Relaxed structures: WMoSe3Te

One point defect at a time was put into WMoSe3Te: Se-on-Te antisite; H interstitial. The perfect cell has 24 atoms. Its lattice was held, and the atoms relaxed.

A neutral H interstitial in WMoSe3Te (P3m1), 24-atom cell, spin-polarized, relaxed in PBE+D3(BJ) (GPAW):
{"group": "P3m1", "cell": {"a": 6.653, "c": 12.99}, "sites": [["H", "1c", "2/3", "1/3", 0.2558], ["Mo", "1a", 0, 0, 0.2606], ["Mo", "3d", 0.0018, 0.5009, 0.2613], ["Se", "1a", 0, 0, 0.6179], ["Se", "1a", 0, 0, 0.8749], ["Se", "1b", "1/3", "2/3", 0.389], ["Se", "3d", 0.3289, 0.1645, 0.3894], ["Se", "3d", 0.5, 0.0001, 0.8747], ["Se", "3d", 0.5, 0.0001, 0.6179], ["Te", "1b", "1/3", "2/3", 0.1126], ["Te", "3d", 0.3307, 0.1653, 0.1115], ["W", "1b", "1/3", "2/3", 0.7464], ["W", "3d", 0.3331, 0.1665, 0.7464]]}
